Trigonal Nb4Ir7Pt from first principles

This crystal was built from Mo4Ru7Pt (P3m1; itself made from Ru by substitution) by replacing Ru by Ir, then replacing Mo by Nb.

How was it computed?
Quantum ESPRESSO relaxed the cell in PBE, with GBRV 1.5 ultrasoft PBE pseudopotentials, cutoffs of 50 Ry for the orbitals and 400 Ry for the density, and Gaussian smearing of 0.1 eV. A copy was also relaxed with the machine-learned potential PET-OMAD-S.

Computing times, on virtual CPUs of a shared server
Method | k-points | One run
PBE (Quantum ESPRESSO) | 13×13×1 | 2.9 min on 8 CPUs
r2SCAN (VASP) | 13×13×1 | not given
PET-OMAD-S | n/a | under 1 s on 1 CPU
One run is the wall time to compute the 12-atom cell from scratch, at fixed geometry with those k-points, plus any analysis of its bands, orbitals and charges, which differs between methods.

The density of states is a broadened average over interpolated bands, and can be 20% or more from the value at the Fermi level itself.

What does the calculation predict?
Property | PBE | PET-OMAD-S
Formation energy (eV/atom) | −0.155 | −0.138
Volume per atom (Å³) | 15.63 | 15.15
Bulk modulus (GPa) | n/a | 294
Density of states within 0.4 eV of E_F (states/eV per atom) | 0.95 | n/a

It has no band gap in PBE, and the states at the Fermi level are mainly Ir d and Nb d.

What is known of its stability?
At 0 K, PET-OMAD-S finds no imaginary vibration in a supercell of 48 atoms.

Where are the atoms?
data_Nb4Ir7Pt
_symmetry_space_group_name_H-M 'P3m1'
_symmetry_Int_Tables_number 156
_cell_length_a 2.804
_cell_length_b 2.804
_cell_length_c 27.544
_cell_angle_alpha 90
_cell_angle_beta 90
_cell_angle_gamma 120
loop_
_atom_site_label
_atom_site_fract_x
_atom_site_fract_y
_atom_site_fract_z
Nb1 0.3333 0.6667 0.2016
Nb2 0.6667 0.3333 0.2979
Nb3 0.6667 0.3333 0.6286
Nb4 0.6667 0.3333 0.955
Ir1 0.3333 0.6667 0.0362
Ir2 0.6667 0.3333 0.121
Ir3 0.3333 0.6667 0.38
Ir4 0.6667 0.3333 0.4601
Ir5 0.3333 0.6667 0.7101
Ir6 0.6667 0.3333 0.7915
Ir7 0.3333 0.6667 0.8726
Pt1 0.3333 0.6667 0.5455